Monoclinic Ta2NbV3AsP5 from first principles

This crystal was modelled from Ta2Nb4AsP5 (Cm; itself made from NbP by substitution) by replacing 75% of the Nb by V in an ordered pattern.

Method
r2SCAN: meta-GGA DFT (our DFT code), gave the structure
HSE06: hybrid DFT (our DFT code), at the r2SCAN geometry
PBEsol: plane-wave DFT (our DFT code), relaxed for itself

Computing times, on virtual CPUs of a shared Intel Xeon server
Method | k-points | One run
r2SCAN (our DFT code) | 10×10×3 | 2.5 min on 2 CPUs
r2SCAN (GPAW) | 10×10×3 | not given
PBEsol (our DFT code) | 10×10×3 | 2.8 min on 1 CPU
HSE06 (our DFT code) | 10×10×3 | 3 min on 8 CPUs
One run is the wall time to compute the 12-atom cell from scratch, at fixed geometry with those k-points, plus any analysis of its bands, orbitals and charges, which differs between methods.

The formation energy's elemental references include orthorhombic P. HSE06 tends to make a metal's bands too wide and its moments too large, so a GGA is often nearer to measurement. The density of states is a broadened average over interpolated bands, and can be 20% or more from the value at the Fermi level itself.

Structure
data_Ta2NbV3AsP5
_symmetry_space_group_name_H-M 'Cm'
_symmetry_Int_Tables_number 8
_cell_length_a 11.59
_cell_length_b 3.256
_cell_length_c 9.829
_cell_angle_alpha 90
_cell_angle_beta 106.45
_cell_angle_gamma 90
loop_
_atom_site_label
_atom_site_fract_x
_atom_site_fract_y
_atom_site_fract_z
P1 0.9087 0 0.9712
P2 0.6683 0 0.0519
P3 0.9152 0 0.6274
P4 0.921 0 0.3162
P5 0.667 0 0.3985
As1 0.6735 0 0.7194
Nb1 0.4957 0 0.8295
V1 0.2496 0 0.9212
V2 0.4993 0 0.4996
V3 0.2551 0 0.5779
Ta1 0.5005 0 0.1688
Ta2 0.2503 0 0.2531

Properties
Method | Formation energy (eV/atom) | Volume per atom (Å³) | Density of states within 0.4 eV of E_F (states/eV per atom)
r2SCAN | −0.893 | 14.82 | 0.33
HSE06 | n/a | n/a | 0.23
PBEsol | −0.915 | 14.49 | 0.34

It has no band gap in r2SCAN. It has none in HSE06 either.

Stability
At 0 K, the machine-learned potential SevenNet-0 finds no imaginary vibration in a supercell of 24 atoms. Its r2SCAN energy of mixing from Ta2Nb4AsP5 and Ta2V4AsP5 in the Cm structure is +5 meV/atom.